V2InN (R3m)

This crystal was modelled from Ti2InN (R3m) by replacing Ti by V.

Method
Structure relaxed by r2SCAN in the program VASP. Also run on that structure: RPA@r2SCAN (VASP). Relaxed separately: the machine-learned potential PET-OMAD-S.

Computing times, on virtual CPUs of a shared Intel Xeon server
Method | k-points | One run
r2SCAN (VASP) | 13×13×13 | not given
RPA@r2SCAN (VASP) | n/a | not given
PET-OMAD-S | n/a | under 1 s on 1 CPU
PBEsol+DMFT (w2dynamics) | 16×16×16 | 12 min on 8 CPUs
One run is the wall time to compute the 4-atom cell from scratch, at fixed geometry with those k-points, plus any analysis of its bands, orbitals and charges, which differs between methods. The RPA's time for a cell covers about twenty starts of its program, on the primitive cell and several k-meshes, which count as one run. DMFT's k-points and times are for primitive cells, which can have fewer atoms, and one run covers its bands and all the iterations of its loop.

The RPA's numerical error is about 5 meV per atom in a crystal with a clear gap and 15 in one without, or at times three times that, so it doesn't resolve smaller differences. The Fermi velocity is from interpolated bands, which at times puts it 10 to 20% too low. The density of states is a broadened average over interpolated bands, and can be 20% or more from the value at the Fermi level itself.

Structure
data_V2InN
_symmetry_space_group_name_H-M 'R3m'
_symmetry_Int_Tables_number 160
_cell_length_a 2.977
_cell_length_b 2.977
_cell_length_c 20.298
_cell_angle_alpha 90
_cell_angle_beta 90
_cell_angle_gamma 120
loop_
_atom_site_label
_atom_site_fract_x
_atom_site_fract_y
_atom_site_fract_z
N1 0 0 0.3854
V1 0 0 0.0011
V2 0 0 0.7707
In1 0 0 0.5532

Properties
Formation energy (eV/atom): r2SCAN gives −0.689, RPA@r2SCAN gives −0.609, PET-OMAD-S gives −0.729
Volume per atom (Å³): r2SCAN gives 12.98, PET-OMAD-S gives 12.85
Bulk modulus (GPa): PET-OMAD-S gives 140
Density of states at E_F (states/eV per atom): r2SCAN gives 0.73
Mean Fermi velocity (10⁵ m/s): r2SCAN gives 3.0

It has no band gap in r2SCAN, and the states at the Fermi level are mainly V d. Dynamical mean-field theory (PBEsol+DMFT in w2dynamics; U = 5.8 eV and J = 0.64 eV on V d; a static U of 6 eV on N p) describes the paramagnet at 600 K. Such results depend on U and J, and some true Mott insulators stay metals. The paramagnet is a Fermi liquid. It has a mass enhancement of 1.4 and no large unscreened d moment.

Stability
At 0 K, PET-OMAD-S finds no imaginary vibration in a supercell of 16 atoms.